Relaxed structures: CdZnSeTe

Biaxial strain was applied to CdZnSeTe in the (001) plane. Positive strain is tensile. Indices refer to the conventional cell of the ordered crystal (Pmm2). On the tetragonal axes of the simpler crystal in which Se and Te aren't told apart, (001) is of the type {001}. The atoms and the rest of the lattice relaxed, so that the only stress is the imposed one.

CdZnSeTe (Pmm2), relaxed in LDA (GPAW):
{"group": "Pmm2", "cell": {"a": 4.197, "b": 4.246, "c": 6.003}, "sites": [["Cd", "1a", 0, 0, 0.9814], ["Se", "1b", 0, 0.5, 0.7298], ["Te", "1c", 0.5, 0, 0.2729], ["Zn", "1d", 0.5, 0.5, 0.5159]]}

CdZnSeTe (Pmm2), -2% biaxial strain in the (001) plane, relaxed in LDA (GPAW):
{"group": "Pmm2", "cell": {"a": 4.113, "b": 4.161, "c": 6.156}, "sites": [["Cd", "1a", 0, 0, 0.9819], ["Se", "1b", 0, 0.5, 0.7298], ["Te", "1c", 0.5, 0, 0.2725], ["Zn", "1d", 0.5, 0.5, 0.5157]]}

CdZnSeTe (Pmm2), -1% biaxial strain in the (001) plane, relaxed in LDA (GPAW):
{"group": "Pmm2", "cell": {"a": 4.155, "b": 4.204, "c": 6.08}, "sites": [["Cd", "1a", 0, 0, 0.9817], ["Se", "1b", 0, 0.5, 0.7298], ["Te", "1c", 0.5, 0, 0.2727], ["Zn", "1d", 0.5, 0.5, 0.5158]]}

CdZnSeTe (Pmm2), +1% biaxial strain in the (001) plane, relaxed in LDA (GPAW):
{"group": "Pmm2", "cell": {"a": 4.239, "b": 4.288, "c": 5.925}, "sites": [["Cd", "1a", 0, 0, 0.9811], ["Se", "1b", 0, 0.5, 0.7297], ["Te", "1c", 0.5, 0, 0.2732], ["Zn", "1d", 0.5, 0.5, 0.516]]}

CdZnSeTe (Pmm2), +2% biaxial strain in the (001) plane, relaxed in LDA (GPAW):
{"group": "Pmm2", "cell": {"a": 4.281, "b": 4.331, "c": 5.845}, "sites": [["Cd", "1a", 0, 0, 0.9808], ["Se", "1b", 0, 0.5, 0.7296], ["Te", "1c", 0.5, 0, 0.2734], ["Zn", "1d", 0.5, 0.5, 0.5161]]}

CdZnSeTe (Pmm2), +2% biaxial strain in the (001) plane, other dimensions held, relaxed in LDA (GPAW):
{"group": "Pmm2", "cell": {"a": 4.281, "b": 4.331, "c": 6.003}, "sites": [["Cd", "1a", 0, 0, 0.9815], ["Se", "1b", 0, 0.5, 0.7302], ["Te", "1c", 0.5, 0, 0.2728], ["Zn", "1d", 0.5, 0.5, 0.5155]]}
